Monoclinic TaTiPt10 from first principles

TaTiPt10 was built from TiPt5 (Cmmm) by replacing 50% of the Ti by Zr in an ordered pattern, then replacing Zr by Ta.

Method
We optimised the atoms and lattice with plane-wave r2SCAN in VASP, keeping the symmetry. For comparison we relaxed it with PBEsol (Quantum ESPRESSO) and the machine-learned potential SevenNet-l3i5.

Computing times, on virtual CPUs of a shared Intel Xeon server
Method | k-points | One run
r2SCAN (VASP) | 6×6×6 | not given
PBEsol (Quantum ESPRESSO) | 6×6×6 | 5.4 min on 16 CPUs
SevenNet-l3i5 | n/a | 1.8 s on 1 CPU
PBEsol+DMFT (w2dynamics) | 6×6×6 | not given
One run is the wall time to compute the 12-atom cell from scratch, at fixed geometry with those k-points, plus any analysis of its bands, orbitals and charges, which differs between methods. DMFT's k-points and times are for primitive cells, which can have fewer atoms, and one run covers its bands and all the iterations of its loop.

The density of states is a broadened average over interpolated bands, and can be 20% or more from the value at the Fermi level itself. The k-mesh alone can make changes of about 3% in the density of states, so its trend here is hardly resolved.

Structure
The crystal is monoclinic (C2/m). Its primitive cell in extended XYZ format, in Å:
12
Lattice="3.9144 0.0004 4.0006 -3.9144 -0.0004 4.0006 1.9566 -5.9007 0" pbc="T T T"
Ta 0 0 0
Ti 0 0 4.001
Pt 1.957 0 2
Pt -1.957 0 2
Pt -1.945 -1.869 4.001
Pt 1.946 -1.871 4.001
Pt 0.011 -4.03 4.001
Pt 3.902 -4.032 4.001
Pt 1.957 -3.957 1.998
Pt 1.957 -3.957 6.003
Pt 0 -1.944 6.003
Pt 0 -1.944 1.998

Properties
Property | Method and value
Formation energy (eV/atom) | r2SCAN gives −0.613, PBEsol gives −0.588, SevenNet-l3i5 gives −0.620
Volume per atom (Å³) | r2SCAN gives 15.40, PBEsol gives 15.06, SevenNet-l3i5 gives 15.71
Bulk modulus (GPa) | SevenNet-l3i5 gives 237
Density of states within 0.4 eV of E_F (states/eV per atom) | r2SCAN gives 0.74, PBEsol gives 0.77

It has no band gap in r2SCAN, and the states at the Fermi level are mainly Pt d. Dynamical mean-field theory (PBEsol+DMFT in w2dynamics; U = 3.7 eV and J = 0.57 eV on Ti d) describes the paramagnet at 600 K. Such results depend on U and J. The paramagnet is a Fermi liquid. It has a mass enhancement of 1.0 and no large unscreened d moment.

Stability
At 0 K, SevenNet-l3i5 finds no imaginary vibration at the zone centre.